Relaxed structures: In2SbAs

The Sb and As atoms of In2SbAs were arranged in different patterns on the sites that they share. All patterns used one cell of 16 atoms with 8 of these sites, and the atoms and the lattice relaxed.

In2SbAs (P-4m2), P-4m2 order with 33% unlike pairs, relaxed in PBE:
{"group": "P-4m2", "cell": {"a": 4.538, "c": 12.804}, "sites": [["As", "2g", 0, 0.5, 0.8837], ["In", "1b", 0.5, 0.5, 0], ["In", "1c", 0.5, 0.5, 0.5], ["In", "2e", 0, 0, 0.2328], ["Sb", "2g", 0, 0.5, 0.3666]]}

In2SbAs (I212121), relaxed in PBE:
{"group": "I2_12_12_1", "cell": {"a": 6.42, "b": 6.423, "c": 25.529}, "sites": [["As", "4c", 0, 0.25, 0.4393], ["As", "4c", 0, 0.25, 0.6857], ["In", "4a", 0.22, 0, 0.75], ["In", "4b", 0.25, 0.0106, 0.5], ["In", "8d", 0.2403, 0.4797, 0.3749], ["Sb", "4c", 0, 0.25, 0.1897], ["Sb", "4c", 0, 0.25, 0.9353]]}

In2SbAs (P-4m2), P-4m2 order with 67% unlike pairs, relaxed in PBE:
{"group": "P-4m2", "cell": {"a": 4.535, "c": 6.415}, "sites": [["As", "1c", 0.5, 0.5, 0.5], ["In", "2g", 0, 0.5, 0.7335], ["Sb", "1a", 0, 0, 0]]}

In2SbAs (I-42m), relaxed in PBE:
{"group": "I-42m", "cell": {"a": 6.417, "c": 25.581}, "sites": [["As", "4c", 0, 0.5, 0], ["As", "4e", 0, 0, 0.3816], ["In", "8i", 0.2333, 0.2333, 0.3169], ["In", "8i", 0.2459, 0.2459, 0.5584], ["Sb", "4d", 0, 0.5, 0.25], ["Sb", "4e", 0, 0, 0.1235]]}
